Fe4CoIn5 (P4/mmm)

This crystal was modelled from Fe4CoAl5 (P4/mmm) by replacing Al by In.

The geometry is from PBEsol (VASP, 450 eV cutoff) under symmetry constraints. Values from the machine-learned potential SevenNet-l3i5 follow a separate relaxation.

Computing times, on virtual CPUs of a shared Intel Xeon server
Method | k-points | One run
PBEsol (VASP) | 11×11×2 | not given
SevenNet-l3i5 | n/a | under 1 s on 1 CPU
PBEsol+DMFT (w2dynamics) | 12×12×2 | 14 min on 8 CPUs
One run is the wall time to compute the 10-atom cell from scratch, at fixed geometry with those k-points, plus any analysis of its bands, orbitals and charges, which differs between methods. DMFT's k-points and times are for primitive cells, which can have fewer atoms, and one run covers its bands and all the iterations of its loop.

A machine-learned potential finds that this structure, once disturbed, distorts and gains at least 33 meV per atom. The spins were started parallel, and another order may lie lower.

Property | Method and value
Formation energy (eV/atom) | SevenNet-l3i5 gives 0.271
Volume per atom (Å³) | SevenNet-l3i5 gives 15.90
Bulk modulus (GPa) | SevenNet-l3i5 gives 144

Dynamical mean-field theory (PBEsol+DMFT in w2dynamics; U = 7.3 eV and J = 0.88 eV on Co d; U = 6.6 eV and J = 0.82 eV on Fe d) describes the paramagnet at 600 K. Such results depend on U and J. The paramagnet is a metal whose quasiparticles are damped, so its mass enhancement is rough. It has a mass enhancement of 3.2 and unscreened d moments of up to 1.6 μB.

At 0 K, SevenNet-l3i5 finds no imaginary vibration in a supercell of 40 atoms. In PBEsol it is unstable against its elements.

data_Fe4CoIn5
_symmetry_space_group_name_H-M 'P4/mmm'
_symmetry_Int_Tables_number 123
_cell_length_a 3.084
_cell_length_b 3.084
_cell_length_c 16.003
_cell_angle_alpha 90
_cell_angle_beta 90
_cell_angle_gamma 90
loop_
_atom_site_label
_atom_site_fract_x
_atom_site_fract_y
_atom_site_fract_z
In1 0.5 0.5 0.5
In2 0.5 0.5 0.0965
In3 0.5 0.5 0.2991
Fe1 0 0 0.1991
Fe2 0 0 0.3991
Co1 0 0 0